Crystal record: YZnPb (Imma)

The starting structure is that of ScAl2 (Fd-3m), with Sc replaced by Y and Al replaced by equal parts of Zn and Pb in one ordered arrangement.

Quantum ESPRESSO relaxed the cell in PBE, with SPMS 1.0 norm-conserving PBE pseudopotentials, cutoffs of 60 Ry for the orbitals and 240 Ry for the density, and Gaussian smearing of 0.1 eV. That geometry also served for r2SCAN (VASP). A copy was also relaxed with the machine-learned potential PET-OMat-S.

Computing times, on virtual CPUs of a shared server
Method | k-points | One run
PBE (Quantum ESPRESSO) | 8×8×8 | 3 min on 8 CPUs
r2SCAN (VASP) | 8×8×8 | not given
PET-OMat-S | n/a | under 1 s on 1 CPU
One run is the wall time to compute the 6-atom cell from scratch, at fixed geometry with those k-points, plus any analysis of its bands, orbitals and charges, which differs between methods.

A machine-learned potential finds that this structure, once disturbed, distorts and gains at least 66 meV per atom. The density of states is a broadened average over interpolated bands, and can be 20% or more from the value at the Fermi level itself.

The crystal is orthorhombic, Imma (No. 74), with a = 5.474 Å, b = 6.469 Å, c = 8.320 Å. Its sites are Zn 4d (1/4, 1/4, 3/4); Y 4e (0, 1/4, 0.109); Pb 4b (0, 0, 1/2).

Formation energy (eV/atom): PBE gives −0.247, PET-OMat-S gives −0.256
Volume per atom (Å³): PBE gives 24.55, PET-OMat-S gives 24.46
Density of states at E_F (states/eV per atom): PBE gives 0.72, r2SCAN gives 0.64
Highest phonon at Γ (cm⁻¹): PET-OMat-S gives 185

It has no band gap in PBE, and the states at the Fermi level are mainly Y d.

At 0 K, local-orbital PBEsol in the program SIESTA finds it unstable, with imaginary vibration at the zone centre (down to 52i cm⁻¹).